Computed properties of Ir3Pt2Ag (Cm)

Ir3Pt2Ag was modelled from Ru3Pt2Ag (Cm; itself made from Pt by substitution) by replacing Ru by Ir.

Structure relaxed by PBEsol in the program VASP. Relaxed separately: the machine-learned potential SevenNet-0.

Computing times, on virtual CPUs of a shared Intel Xeon server
Method | k-points | One run
PBEsol (VASP) | 15×9×15 | 2.3 min on 6 CPUs
r2SCAN (VASP) | 15×9×15 | 8.3 min on 6 CPUs
SevenNet-0 | n/a | under 1 s on 1 CPU
One run is the wall time to compute the 6-atom cell from scratch, at fixed geometry with those k-points, plus any analysis of its bands, orbitals and charges, which differs between methods.

The density of states is a broadened average over interpolated bands, and can be 20% or more from the value at the Fermi level itself.

The crystal is monoclinic (Cm). Its primitive cell in fractional coordinates:
a, b, c = 2.733, 4.77, 7.303 Å; α, β, γ = 71.01°, 100.78°, 90°
Ir 0.664 0.6724 0.328
Ir 0.5045 0.5024 0.009
Ir 0.1641 0.1677 0.3282
Ag 0.3327 0.3299 0.6654
Pt 0.0019 0.0002 0.0038
Pt 0.8328 0.8273 0.6655

Property | Method and value
Formation energy (eV/atom) | PBEsol gives 0.145, SevenNet-0 gives 0.127
Volume per atom (Å³) | PBEsol gives 14.71, SevenNet-0 gives 15.51
Bulk modulus (GPa) | SevenNet-0 gives 233
Density of states at E_F (states/eV per atom) | PBEsol gives 1.16

It has no band gap in PBEsol, and the states at the Fermi level are mainly Ir d and Pt d.

At 0 K, SevenNet-0 finds no imaginary vibration in a supercell of 48 atoms. In PBEsol it is unstable against its elements.